Crystal record: Hg3CdSeSTe2 (Pm)

This crystal was modelled from Hg3ZnSe2Te2 (R3m; itself made from Hg2SeTe by substitution) by replacing Zn by Cd, then replacing 50% of the Se by S in an ordered pattern.

The geometry is from r2SCAN (VASP, 450 eV cutoff) under symmetry constraints. Values from PBEsol (Quantum ESPRESSO) and the machine-learned potential PET-OMat-S follow a separate relaxation.

Computing times, on virtual CPUs of a shared Intel Xeon server
Method | k-points | One run
r2SCAN (VASP) | 7×4×2 | not given
r2SCAN (GPAW) | 7×4×2 | 9.7 min on 8 CPUs
PBEsol (Quantum ESPRESSO) | 7×4×2 | not given
TM (VASP) | 7×4×2 | not given
HSE03 (VASP) | 4×2×1 | not given
HSE06 (VASP) | 8×4×2 | not given
PET-OMat-S | n/a | under 1 s on 1 CPU
One run is the wall time to compute the 16-atom cell from scratch, at fixed geometry with those k-points, plus any analysis of its bands, orbitals and charges, which differs between methods. HSE06 (VASP) takes its exact exchange from every second k-point along each axis.

The formation energy's elemental references include the S8 molecule.

Property | Method and value
Formation energy (eV/atom) | r2SCAN gives −0.299, PBEsol gives −0.213, PET-OMat-S gives −0.239
Volume per atom (Å³) | r2SCAN gives 31.47, PBEsol gives 30.71, PET-OMat-S gives 32.61
Bulk modulus (GPa) | PET-OMat-S gives 39

It has no band gap in r2SCAN. It has none in HSE06 either.

At 0 K, PET-OMat-S finds no imaginary vibration in a supercell of 64 atoms.

Monoclinic, Pm (No. 6), with a = 7.732 Å, b = 4.465 Å, c = 14.812 Å, β = 100.1°
Cd 1a (0.245, 0, 0.7599), 1b (0.762, 1/2, 0.7611)
S 1a (0.936, 0, 0.8087), 1b (0.935, 1/2, 0.3103)
Se 1b (0.437, 1/2, 0.8099), 1a (0.438, 0, 0.3129)
Te 1a (0.693, 0, 0.0641), 1b (0.184, 1/2, 0.0638), 1a (0.183, 0, 0.5642), 1b (0.694, 1/2, 0.5663)
Hg 1a (0.998, 0, 0.9849), 1b (0.496, 1/2, 0.9941), 1a (0.760, 0, 0.2583), 1b (0.245, 1/2, 0.2600), 1b (0.996, 1/2, 0.4851), 1a (0.497, 0, 0.4965)